Relaxed structures: SrRhCoSi2

In SrRhCoSi2, one Si atom in 10 was replaced by Ni, Ge or Sn. All runs used one cell of 25 atoms, in which the atoms and the lattice relaxed.

SrRhCoSi2 (I-4m2), relaxed in r2SCAN+rVV10:
{"group": "I-4m2", "cell": {"a": 4.016, "c": 10.542}, "sites": [["Co", "2c", 0, 0.5, 0.25], ["Rh", "2d", 0, 0.5, 0.75], ["Si", "4e", 0, 0, 0.3609], ["Sr", "2a", 0, 0, 0]]}

SrRhCoSi2 (I-4m2), relaxed in HSE06:
{"group": "I-4m2", "cell": {"a": 4.016, "c": 10.58}, "sites": [["Co", "2c", 0, 0.5, 0.25], ["Rh", "2d", 0, 0.5, 0.75], ["Si", "4e", 0, 0, 0.3578], ["Sr", "2a", 0, 0, 0]]}

Ni substituting for Si in SrRhCoSi2 (I-4m2), 1 in 10, relaxed in r2SCAN:
25
Lattice="6.0718 2.0123 5.274 2.0235 -6.0356 -5.274 6.0718 2.0123 -5.274" pbc="T T T"
Co 6.089 -4.031 -7.938
Rh 8.095 -2.011 -7.923
Sr 6.085 -2.031 -5.292
Sr 10.106 -1.992 -5.292
Si 4.048 0 -3.979
Si 4.072 -4.044 -3.736
Si 8.104 0.022 -3.742
Si 12.119 0.022 -3.736
Co 4.03 -2.004 -2.664
Co 8.095 -2.011 -2.653
Rh 6.033 -0.018 -2.685
Rh 6.076 -4.092 -2.605
Rh 10.114 0.069 -2.605
Co 8.075 2.007 -2.634
Si 6.053 -2.039 -1.569
Si 10.138 -1.984 -1.569
Si 2.026 -1.992 -1.537
Si 6.07 1.993 -1.537
Ni 10.12 2.013 -1.003
Sr 8.112 -4.004 -0.035
Sr 4.048 0 -0.004
Sr 8.079 -0.019 -0.035
Si 6.063 1.99 1.532
Co 6.092 0.006 2.64
Rh 8.134 2.03 2.589

Ni substituting for Si in SrRhCoSi2 (I-4m2), 1 in 10, relaxed in PBEsol:
25
Lattice="6.0356 2.0009 5.1535 2.0119 -6.0027 -5.1535 6.0356 2.0009 -5.1535" pbc="T T T"
Co 6.051 -4.006 -7.74
Rh 8.048 -2.001 -7.745
Sr 6.038 -2.008 -5.171
Sr 10.057 -1.993 -5.171
Si 4.024 0 -3.871
Si 4.04 -4.014 -3.719
Si 8.054 0.014 -3.717
Si 12.055 0.012 -3.719
Rh 6.036 -4.067 -2.564
Co 4.008 -1.996 -2.587
Co 8.048 -2.001 -2.591
Rh 6.009 -0.016 -2.602
Rh 10.059 0.066 -2.564
Co 8.04 1.997 -2.584
Si 6.025 -2.033 -1.469
Si 10.07 -1.969 -1.469
Si 2.007 -1.991 -1.443
Si 6.041 1.991 -1.443
Ni 10.059 2.001 -0.999
Sr 8.053 -3.997 -0.034
Sr 4.024 0 -0.008
Sr 8.042 -0.005 -0.034
Si 6.029 1.986 1.436
Co 6.043 0.004 2.569
Rh 8.074 2.017 2.551

Ni substituting for Si in SrRhCoSi2 (I-4m2), 1 in 10, relaxed in r2SCAN+rVV10:
25
Lattice="6.0586 2.0083 5.2156 2.0191 -6.0238 -5.2156 6.0586 2.0083 -5.2156" pbc="T T T"
Co 6.075 -4.022 -7.843
Rh 8.078 -2.007 -7.836
Sr 6.068 -2.022 -5.233
Sr 10.088 -1.993 -5.233
Si 4.039 0 -3.93
Si 4.06 -4.033 -3.72
Si 8.086 0.02 -3.724
Si 12.096 0.019 -3.72
Rh 6.062 -4.08 -2.584
Co 4.022 -2.001 -2.628
Co 8.078 -2.007 -2.623
Rh 6.025 -0.016 -2.647
Rh 10.094 0.065 -2.584
Co 8.06 2.003 -2.61
Si 2.019 -1.992 -1.496
Si 6.043 -2.035 -1.527
Si 10.113 -1.98 -1.527
Si 6.059 1.992 -1.496
Ni 10.098 2.009 -1.004
Sr 8.089 -4.001 -0.034
Sr 4.039 0 -0.004
Sr 8.066 -0.014 -0.034
Si 6.051 1.989 1.491
Co 6.076 0.006 2.606
Rh 8.112 2.025 2.568

Ni substituting for Si in SrRhCoSi2 (I-4m2), 1 in 10, relaxed in HSE06:
25
Lattice="6.0867 2.019 5.2079 2.0264 -6.0494 -5.2079 6.0867 2.019 -5.2079" pbc="T T T"
Co 6.103 -4.033 -7.832
Rh 8.114 -2.014 -7.829
Sr 6.091 -2.025 -5.234
Sr 10.137 -2.002 -5.234
Si 4.057 0.002 -3.883
Si 4.08 -4.058 -3.667
Si 8.127 0.024 -3.677
Si 12.148 0.031 -3.667
Rh 6.088 -4.069 -2.587
Co 4.038 -2.013 -2.624
Co 8.114 -2.014 -2.62
Rh 6.055 -0.015 -2.649
Rh 10.139 0.042 -2.587
Co 8.061 2.01 -2.632
Si 6.067 -2.036 -1.569
Si 10.16 -1.991 -1.569
Si 2.029 -1.998 -1.539
Si 6.085 2.001 -1.539
Ni 10.144 2.021 -0.933
Sr 8.119 -4.019 -0.04
Sr 4.057 0.002 0.001
Sr 8.108 -0.009 -0.04
Si 6.074 1.998 1.53
Co 6.14 0.012 2.576
Rh 8.146 2.037 2.559

Ge substituting for Si in SrRhCoSi2 (I-4m2), 1 in 10, relaxed in r2SCAN:
25
Lattice="6.042 2.0144 5.3554 2.014 -6.0431 -5.3554 6.042 2.0144 -5.3554" pbc="T T T"
Co 6.045 -4.031 -8.04
Rh 8.056 -2.014 -8.033
Sr 2.029 -6.024 -5.353
Sr 6.055 -2.032 -5.352
Sr 10.057 -1.997 -5.352
Si 4.031 -4.03 -3.835
Si 4.028 0 -3.837
Si 8.056 0.006 -3.843
Si 12.081 0.002 -3.835
Rh 6.044 -4.019 -2.693
Co 4.025 -2.012 -2.684
Co 8.056 -2.014 -2.688
Rh 6.041 0.001 -2.685
Rh 10.068 -0.009 -2.693
Co 8.044 2.014 -2.688
Si 2.011 -2.012 -1.522
Si 6.041 -2.017 -1.534
Si 10.071 -2.012 -1.534
Si 6.044 2.013 -1.522
Ge 10.07 2.014 -1.383
Sr 4.028 0 -0.01
Sr 8.041 -0.019 0.002
Si 6.042 2.009 1.512
Co 6.054 0.001 2.668
Rh 8.056 2.014 2.67

Ge substituting for Si in SrRhCoSi2 (I-4m2), 1 in 10, relaxed in PBEsol:
25
Lattice="6.017 2.0063 5.2094 2.0056 -6.0187 -5.2094 6.017 2.0063 -5.2094" pbc="T T T"
Co 6.019 -4.011 -7.813
Rh 8.023 -2.006 -7.816
Sr 2.013 -6.007 -5.206
Sr 6.024 -2.016 -5.207
Sr 10.022 -1.997 -5.207
Si 4.011 -4.013 -3.789
Si 4.011 0 -3.752
Si 8.022 0.002 -3.797
Si 12.034 0 -3.789
Rh 6.018 -3.997 -2.627
Co 4.009 -2.008 -2.603
Co 8.023 -2.006 -2.614
Rh 6.023 0.001 -2.603
Rh 10.027 -0.015 -2.627
Co 8.009 2.005 -2.623
Si 2.002 -2.008 -1.425
Si 6.019 -2.009 -1.432
Si 10.026 -2.003 -1.432
Si 6.02 2.008 -1.425
Ge 10.028 2.006 -1.324
Sr 4.011 0 -0.01
Sr 8.015 -0.012 0.003
Si 6.018 2.004 1.413
Co 6.031 0.001 2.587
Rh 8.016 2.006 2.606

Ge substituting for Si in SrRhCoSi2 (I-4m2), 1 in 10, relaxed in r2SCAN+rVV10:
25
Lattice="6.0326 2.0114 5.2895 2.0108 -6.034 -5.2895 6.0326 2.0114 -5.2895" pbc="T T T"
Co 6.035 -4.024 -7.938
Rh 8.043 -2.011 -7.935
Sr 2.022 -6.018 -5.288
Sr 6.042 -2.025 -5.287
Sr 10.045 -1.998 -5.287
Si 4.023 -4.024 -3.81
Si 4.022 0 -3.799
Si 8.043 0.004 -3.818
Si 12.063 0.001 -3.81
Rh 6.034 -4.011 -2.662
Co 8.043 -2.011 -2.655
Rh 10.053 -0.012 -2.662
Co 8.03 2.011 -2.657
Co 4.019 -2.01 -2.648
Rh 6.034 0.001 -2.649
Si 2.008 -2.011 -1.482
Si 6.033 -2.014 -1.492
Si 10.054 -2.008 -1.492
Si 6.035 2.011 -1.482
Ge 10.054 2.011 -1.358
Sr 4.022 0 -0.009
Sr 8.032 -0.016 0.002
Si 6.033 2.007 1.471
Co 6.046 0.001 2.632
Rh 8.042 2.011 2.641

Ge substituting for Si in SrRhCoSi2 (I-4m2), 1 in 10, relaxed in HSE06:
25
Lattice="6.0361 2.0128 5.3049 2.0118 -6.0379 -5.3049 6.0361 2.0128 -5.3049" pbc="T T T"
Co 6.039 -4.029 -7.965
Rh 8.048 -2.012 -7.958
Sr 2.03 -6.017 -5.302
Sr 6.051 -2.033 -5.301
Sr 10.044 -1.992 -5.301
Si 4.027 -4.027 -3.785
Si 4.024 0 -3.794
Si 8.048 0.007 -3.793
Si 12.069 0.002 -3.785
Rh 6.037 -4.015 -2.666
Co 4.021 -2.009 -2.661
Co 8.048 -2.012 -2.663
Rh 6.034 0 -2.662
Rh 10.058 -0.01 -2.666
Co 8.035 2.012 -2.662
Si 2.008 -2.01 -1.523
Si 6.035 -2.016 -1.534
Si 10.061 -2.009 -1.534
Si 6.04 2.01 -1.523
Ge 10.06 2.013 -1.374
Sr 4.024 0 -0.008
Sr 8.029 -0.021 0.003
Si 6.036 2.006 1.512
Co 6.049 0.001 2.643
Rh 8.05 2.013 2.643

Sn substituting for Si in SrRhCoSi2 (I-4m2), 1 in 10, relaxed in r2SCAN:
25
Lattice="6.0749 2.025 5.429 2.0248 -6.0745 -5.429 6.0749 2.025 -5.429" pbc="T T T"
Co 6.081 -4.058 -8.152
Rh 8.1 -2.025 -8.147
Sr 2.091 -6.003 -5.409
Sr 6.139 -2.094 -5.408
Sr 10.06 -1.955 -5.408
Si 4.051 -4.041 -3.865
Si 4.05 0 -3.868
Si 8.084 0.011 -3.876
Si 12.148 -0.008 -3.865
Rh 6.081 -4.001 -2.771
Rh 10.119 -0.048 -2.771
Co 8.044 2.026 -2.765
Co 4.043 -2.016 -2.723
Co 8.1 -2.025 -2.733
Rh 6.067 -0.002 -2.724
Si 2.018 -2.019 -1.576
Si 6.07 -2.03 -1.587
Si 10.129 -2.02 -1.587
Si 6.082 2.019 -1.576
Sn 10.125 2.025 -1.272
Sr 8.033 -0.071 0.02
Sr 4.05 0 -0.01
Si 6.091 2.014 1.553
Co 6.131 0 2.664
Rh 8.108 2.027 2.705

Sn substituting for Si in SrRhCoSi2 (I-4m2), 1 in 10, relaxed in PBEsol:
25
Lattice="6.0498 2.0174 5.2727 2.0163 -6.0512 -5.2727 6.0498 2.0174 -5.2727" pbc="T T T"
Co 6.055 -4.033 -7.9
Rh 8.066 -2.017 -7.914
Sr 2.064 -5.994 -5.252
Sr 6.101 -2.067 -5.257
Sr 10.031 -1.966 -5.257
Si 4.029 -4.023 -3.822
Si 8.05 0.004 -3.835
Si 12.103 -0.011 -3.822
Si 4.033 0 -3.741
Rh 6.054 -3.972 -2.709
Co 8.066 -2.017 -2.653
Rh 10.078 -0.062 -2.709
Co 8.004 2.017 -2.703
Co 4.027 -2.018 -2.627
Rh 6.057 -0.002 -2.628
Si 2.006 -2.017 -1.465
Si 6.051 -2.024 -1.469
Si 10.081 -2.009 -1.469
Si 6.06 2.017 -1.465
Sn 10.083 2.018 -1.241
Sr 8.018 -0.056 0.02
Sr 4.033 0 -0.008
Si 6.066 2.013 1.438
Co 6.112 0 2.569
Rh 8.059 2.02 2.645

Sn substituting for Si in SrRhCoSi2 (I-4m2), 1 in 10, relaxed in r2SCAN+rVV10:
25
Lattice="6.065 2.0221 5.3607 2.0214 -6.0653 -5.3607 6.065 2.0221 -5.3607" pbc="T T T"
Co 6.071 -4.049 -8.043
Rh 8.086 -2.021 -8.044
Sr 2.08 -6 -5.341
Sr 6.123 -2.083 -5.342
Sr 10.05 -1.96 -5.342
Si 8.07 0.009 -3.853
Si 4.043 -4.034 -3.841
Si 4.043 0 -3.816
Si 12.13 -0.009 -3.841
Rh 6.07 -3.99 -2.742
Co 4.037 -2.016 -2.682
Co 8.086 -2.021 -2.698
Rh 10.102 -0.053 -2.742
Rh 6.062 -0.002 -2.683
Co 8.028 2.022 -2.736
Si 2.013 -2.018 -1.531
Si 6.062 -2.027 -1.54
Si 10.111 -2.016 -1.54
Si 6.074 2.018 -1.531
Sn 10.108 2.022 -1.261
Sr 8.028 -0.065 0.02
Sr 4.043 0 -0.009
Si 6.081 2.014 1.507
Co 6.123 0 2.625
Rh 8.09 2.024 2.677

Sn substituting for Si in SrRhCoSi2 (I-4m2), 1 in 10, relaxed in HSE06:
25
Lattice="6.0682 2.0239 5.3775 2.0223 -6.0705 -5.3775 6.0682 2.0239 -5.3775" pbc="T T T"
Co 6.075 -4.055 -8.074
Rh 8.091 -2.023 -8.069
Sr 2.09 -5.997 -5.356
Sr 6.133 -2.095 -5.357
Sr 10.048 -1.951 -5.357
Si 4.047 -4.039 -3.813
Si 4.045 0 -3.816
Si 8.076 0.012 -3.827
Si 12.134 -0.007 -3.813
Rh 6.073 -4.001 -2.746
Co 4.038 -2.015 -2.696
Co 8.091 -2.023 -2.709
Rh 6.061 -0.001 -2.699
Rh 10.108 -0.045 -2.746
Co 8.04 2.023 -2.739
Si 2.009 -2.018 -1.575
Si 6.064 -2.031 -1.59
Si 10.117 -2.015 -1.59
Si 6.082 2.019 -1.575
Sn 10.114 2.024 -1.26
Sr 8.023 -0.073 0.021
Sr 4.045 0 -0.01
Si 6.083 2.013 1.551
Co 6.119 0.001 2.638
Rh 8.098 2.026 2.679
